Relaxed structures: HfW2Sn

In HfW2Sn, a fraction x of the W atoms was replaced by Ta. Every composition used one cell of 16 atoms with 8 of these sites, and the atoms and the lattice relaxed.

HfTaWSn (Pm), relaxed in PBEsol (GPAW):
{"group": "Pm", "cell": {"a": 4.476, "b": 3.428, "c": 10.125, "beta": 102.72}, "sites": [["Hf", "1a", 0.8102, 0, 0.6178], ["Hf", "1b", 0.1873, 0.5, 0.3769], ["Sn", "1a", 0.6632, 0, 0.3283], ["Sn", "1b", 0.3376, 0.5, 0.6731], ["Ta", "1b", 0.5521, 0.5, 0.1049], ["Ta", "1b", 0.9418, 0.5, 0.8832], ["W", "1a", 0.0607, 0, 0.1221], ["W", "1a", 0.4472, 0, 0.8937]]}

Hf2Ta3WSn2 (Pm), relaxed in PBEsol (GPAW):
{"group": "Pm", "cell": {"a": 4.496, "b": 3.43, "c": 10.255, "beta": 102.54}, "sites": [["Hf", "1a", 0.8098, 0, 0.6168], ["Hf", "1b", 0.1915, 0.5, 0.3856], ["Sn", "1a", 0.6627, 0, 0.3275], ["Sn", "1b", 0.3386, 0.5, 0.6748], ["Ta", "1a", 0.0595, 0, 0.1201], ["Ta", "1b", 0.551, 0.5, 0.1027], ["Ta", "1b", 0.9399, 0.5, 0.8789], ["W", "1a", 0.4469, 0, 0.8936]]}

HfTa2Sn (P21/m), relaxed in PBEsol (GPAW):
{"group": "P2_1/m", "cell": {"a": 4.334, "b": 3.644, "c": 10.201, "beta": 101.42}, "sites": [["Hf", "2e", 0.1779, 0.75, 0.3843], ["Sn", "2e", 0.3481, 0.75, 0.6731], ["Ta", "2e", 0.055, 0.25, 0.117], ["Ta", "2e", 0.4485, 0.25, 0.8909]]}
